Relaxed structures: SnGe4

One point defect at a time was put into SnGe4: Ge vacancy (site 3 of 8); Ge vacancy (site 6 of 8); Ge vacancy (site 8 of 8). The perfect cell has 30 atoms. Its lattice was held, and the atoms relaxed.

SnGe4 (Cm), relaxed in r2SCAN (our DFT code):
{"group": "Cm", "cell": {"a": 13.714, "b": 4.141, "c": 10.157, "beta": 119.37}, "sites": [["Ge", "2a", 0.001, 0, 0.2346], ["Ge", "2a", 0.1008, 0.5, 0.6613], ["Ge", "2a", 0.1885, 0, 0.0359], ["Ge", "2a", 0.1989, 0, 0.8005], ["Ge", "2a", 0.3141, 0.5, 0.4681], ["Ge", "2a", 0.3958, 0, 0.8491], ["Ge", "2a", 0.4056, 0, 0.6119], ["Ge", "2a", 0.4942, 0.5, 0.9886], ["Sn", "2a", 0.1032, 0.5, 0.4023], ["Sn", "2a", 0.2979, 0.5, 0.1978]]}

SnGe4 (Cm), relaxed in PBEsol (our DFT code):
{"group": "Cm", "cell": {"a": 13.699, "b": 4.137, "c": 10.147, "beta": 119.37}, "sites": [["Ge", "2a", 0.001, 0, 0.2345], ["Ge", "2a", 0.1009, 0.5, 0.6615], ["Ge", "2a", 0.1885, 0, 0.0358], ["Ge", "2a", 0.199, 0, 0.8003], ["Ge", "2a", 0.3142, 0.5, 0.4682], ["Ge", "2a", 0.3957, 0, 0.8491], ["Ge", "2a", 0.4055, 0, 0.6119], ["Ge", "2a", 0.494, 0.5, 0.9882], ["Sn", "2a", 0.1032, 0.5, 0.4026], ["Sn", "2a", 0.2979, 0.5, 0.198]]}

SnGe4 (Cm), relaxed in LDA (CP2K):
{"group": "Cm", "cell": {"a": 13.492, "b": 4.076, "c": 9.988, "beta": 119.41}, "sites": [["Ge", "2a", 0.0011, 0, 0.2353], ["Ge", "2a", 0.1008, 0.5, 0.661], ["Ge", "2a", 0.189, 0, 0.0364], ["Ge", "2a", 0.199, 0, 0.8003], ["Ge", "2a", 0.3135, 0.5, 0.4674], ["Ge", "2a", 0.396, 0, 0.8492], ["Ge", "2a", 0.4053, 0, 0.6114], ["Ge", "2a", 0.4944, 0.5, 0.9889], ["Sn", "2a", 0.1031, 0.5, 0.4023], ["Sn", "2a", 0.2979, 0.5, 0.1977]]}

A neutral Ge vacancy (site 6 of 8) in SnGe4 (Cm), 30-atom cell, relaxed in r2SCAN (our DFT code):
29
Lattice="6.8571 -6.2113 0.0019 6.8571 6.2113 0.0019 -4.9845 0 8.8498" pbc="T T T"
Ge 0.054 -0.004 0.044
Ge 6.911 2.075 0.046
Ge 7.011 -2.07 0.122
Ge 7.621 -4.189 1.346
Ge 7.621 0.049 1.346
Ge 7.502 4.141 1.362
Ge 3.183 -2.07 1.798
Ge 10.065 0.028 1.824
Ge 3.208 2.042 1.822
Ge 3.933 -4.09 3.073
Ge 3.933 -0.05 3.073
Ge 3.603 4.141 3.138
Ge 6.43 -4.114 3.524
Ge 6.43 -0.027 3.524
Ge 6.124 4.141 3.483
Ge -0.047 -0.037 4.723
Ge 6.81 2.108 4.725
Sn 7.977 -2.07 4.919
Sn 2.525 -4.167 5.329
Sn 2.525 0.026 5.329
Ge 2.906 2.336 6.631
Ge 2.906 5.945 6.631
Ge 3.215 -2.07 6.786
Sn 5.858 -2.07 7.058
Sn -1.3 -0.048 7.067
Sn 5.557 2.119 7.069
Ge -0.456 -2.07 8.541
Ge 6.34 0.024 8.562
Ge -0.517 2.046 8.56

A neutral Ge vacancy (site 6 of 8) in SnGe4 (Cm), 30-atom cell, relaxed in PBEsol (our DFT code):
29
Lattice="6.8496 -6.206 0.0022 6.8496 6.206 0.0022 -4.9787 0 8.8414" pbc="T T T"
Ge 0.091 -0.025 0.012
Ge 6.941 2.094 0.015
Ge 7.014 -2.069 0.125
Ge 7.629 -4.199 1.323
Ge 7.628 0.062 1.323
Ge 7.487 4.137 1.379
Ge 3.167 -2.069 1.805
Ge 10.066 0.004 1.846
Ge 3.216 2.065 1.844
Ge 3.909 -4.1 3.071
Ge 3.909 -0.038 3.071
Ge 3.578 4.137 3.232
Ge 6.395 -4.144 3.481
Ge 6.395 0.007 3.481
Ge 6.127 4.137 3.516
Ge -0.024 -0.026 4.742
Ge 6.825 2.095 4.744
Sn 7.765 -2.069 4.798
Sn 2.553 -4.243 5.36
Sn 2.553 0.105 5.36
Ge 2.929 2.517 6.582
Ge 2.929 5.758 6.582
Ge 3.193 -2.069 6.763
Sn 5.836 -2.069 7.048
Sn -1.293 -0.032 7.081
Sn 5.557 2.101 7.083
Ge -0.442 -2.069 8.543
Ge 6.355 0.008 8.571
Ge -0.494 2.06 8.569

A neutral Ge vacancy (site 6 of 8) in SnGe4 (Cm), 30-atom cell, relaxed in LDA (CP2K):
29
Lattice="6.7462 -6.1139 0.0004 6.7462 6.1139 0.0004 -4.9058 0 8.7" pbc="T T T"
Ge 0.075 -0.016 0.024
Ge 6.821 2.054 0.025
Ge 6.906 -2.038 0.118
Ge 7.509 -4.131 1.308
Ge 7.509 0.055 1.308
Ge 7.376 4.076 1.348
Ge 3.125 -2.038 1.769
Ge 9.91 0.01 1.807
Ge 3.164 2.028 1.806
Ge 3.852 -4.033 3.02
Ge 3.852 -0.043 3.02
Ge 3.531 4.076 3.154
Ge 6.306 -4.074 3.436
Ge 6.306 -0.002 3.436
Ge 6.033 4.076 3.448
Ge -0.029 -0.03 4.661
Ge 6.717 2.068 4.661
Sn 7.68 -2.038 4.759
Sn 2.503 -4.145 5.255
Sn 2.503 0.069 5.255
Ge 2.882 2.4 6.491
Ge 2.882 5.752 6.491
Ge 3.153 -2.038 6.655
Sn 5.75 -2.038 6.943
Sn -1.268 -0.038 6.961
Sn 5.478 2.076 6.961
Ge -0.443 -2.038 8.395
Ge 6.247 0.011 8.422
Ge -0.499 2.027 8.422

A neutral Ge vacancy (site 8 of 8) in SnGe4 (Cm), 30-atom cell, relaxed in r2SCAN (our DFT code):
29
Lattice="6.8571 -6.2113 0.0019 6.8571 6.2113 0.0019 -4.9845 0 8.8498" pbc="T T T"
Ge 6.876 -2.082 0.091
Ge 13.494 0 0.102
Ge 6.876 2.082 0.091
Ge 7.514 -4.165 1.32
Ge 7.549 0 1.315
Ge 7.514 4.165 1.32
Ge 10.067 0 1.539
Ge 3.142 -2.073 1.756
Ge 3.142 2.073 1.756
Ge 3.776 -4.181 2.934
Ge 3.776 4.181 2.934
Ge 3.804 0 2.993
Ge 6.204 -4.114 3.447
Ge 6.204 4.114 3.447
Ge 6.264 0 3.454
Ge -0.15 0 4.69
Ge 6.751 -2.048 4.781
Ge 6.751 2.048 4.781
Sn 2.506 -4.165 5.286
Sn 2.422 0 5.289
Sn 2.506 4.165 5.286
Ge 3.09 -2.051 6.776
Ge 9.851 0 6.85
Ge 3.09 2.051 6.776
Sn -1.233 0 7.108
Sn 5.691 -1.622 7.253
Sn 5.691 1.622 7.253
Ge -0.547 -2.214 8.503
Ge -0.547 2.214 8.503

A neutral Ge vacancy (site 8 of 8) in SnGe4 (Cm), 30-atom cell, relaxed in PBEsol (our DFT code):
29
Lattice="6.8496 -6.206 0.0022 6.8496 6.206 0.0022 -4.9787 0 8.8414" pbc="T T T"
Ge 6.875 -2.076 0.09
Ge 13.355 0 0.089
Ge 6.875 2.076 0.09
Ge 7.489 -4.176 1.304
Ge 7.569 0 1.315
Ge 7.489 4.176 1.304
Ge 10.107 0 1.44
Ge 3.128 -2.062 1.751
Ge 3.128 2.062 1.751
Ge 3.763 -4.189 2.904
Ge 3.763 4.189 2.904
Ge 3.807 0 2.999
Ge 6.192 -4.101 3.441
Ge 6.192 4.101 3.441
Ge 6.273 0 3.462
Ge -0.155 0 4.677
Ge 6.732 -2.05 4.806
Ge 6.732 2.05 4.806
Sn 2.506 -4.169 5.271
Sn 2.426 0 5.298
Sn 2.506 4.169 5.271
Ge 3.121 -2.059 6.773
Ge 3.121 2.059 6.773
Ge 9.815 0 6.868
Sn -1.246 0 7.093
Sn 5.724 -1.602 7.315
Sn 5.724 1.602 7.315
Ge -0.544 -2.194 8.491
Ge -0.544 2.194 8.491

A neutral Ge vacancy (site 8 of 8) in SnGe4 (Cm), 30-atom cell, relaxed in LDA (CP2K):
29
Lattice="6.7462 -6.1139 0.0004 6.7462 6.1139 0.0004 -4.9058 0 8.7" pbc="T T T"
Ge 6.768 -2.046 0.085
Ge 13.187 0 0.085
Ge 6.768 2.046 0.085
Ge 7.377 -4.107 1.287
Ge 7.446 0 1.292
Ge 7.377 4.107 1.287
Ge 9.942 0 1.443
Ge 3.082 -2.033 1.723
Ge 3.082 2.033 1.723
Ge 3.709 -4.12 2.87
Ge 3.746 0 2.949
Ge 3.709 4.12 2.87
Ge 6.1 -4.044 3.389
Ge 6.174 0 3.403
Ge 6.1 4.044 3.389
Ge -0.148 0 4.611
Ge 6.64 -2.018 4.72
Ge 6.64 2.018 4.72
Sn 2.468 -4.104 5.19
Sn 2.387 0 5.206
Sn 2.468 4.104 5.19
Ge 3.06 -2.022 6.655
Ge 9.674 0 6.737
Ge 3.06 2.022 6.655
Sn -1.227 0 6.982
Sn 5.62 -1.591 7.17
Sn 5.62 1.591 7.17
Ge -0.54 -2.163 8.356
Ge -0.54 2.163 8.356
